LaYPt4Pb4 (P4mm)

LaYPt4Pb4 was built from LaYPt4Si4 (P4mm; itself made from YIr2Si2 by substitution) by replacing Si by Pb.

Structure relaxed by PBEsol in our DFT code. Relaxed separately: the machine-learned potential PET-MAD-S 1.6.

Computing times, on virtual CPUs of a shared Intel Xeon (Granite Rapids) server
Method | k-points | One run
PBEsol (our DFT code) | 7×7×3 | 1.7 min on 1 CPU
r2SCAN (VASP) | 7×7×3 | not given
PET-MAD-S 1.6 | n/a | under 1 s on 1 CPU
One run is the wall time to compute the 10-atom cell from scratch, at fixed geometry with those k-points, plus any analysis of its bands, orbitals and charges, which differs between methods.

A machine-learned potential finds that this structure, once disturbed, distorts and gains at least 149 meV per atom. The density of states is a broadened average over interpolated bands, and can be 20% or more from the value at the Fermi level itself.

The crystal is tetragonal, P4mm (No. 99), with a = 4.659 Å, c = 10.968 Å. Its sites are Pb 2c (0, 1/2, 0.4996), 1a (0, 0, 0.1250), 1b (1/2, 1/2, 0.8671); Y 1a (0, 0, 0.7984); La 1b (1/2, 1/2, 0.2286); Pt 1a (0, 0, 0.3633), 1b (1/2, 1/2, 0.6301), 2c (0, 1/2, 0.9942).

At 0 K, PET-MAD-S 1.6 finds it unstable, with imaginary vibration at the zone centre (down to 52i cm⁻¹).

Property | PBEsol | PET-MAD-S 1.6
Formation energy (eV/atom) | −0.443 | −0.561
Volume per atom (Å³) | 23.81 | 24.58
Density of states at E_F (states/eV per atom) | 0.56 | n/a

It has no band gap in PBEsol.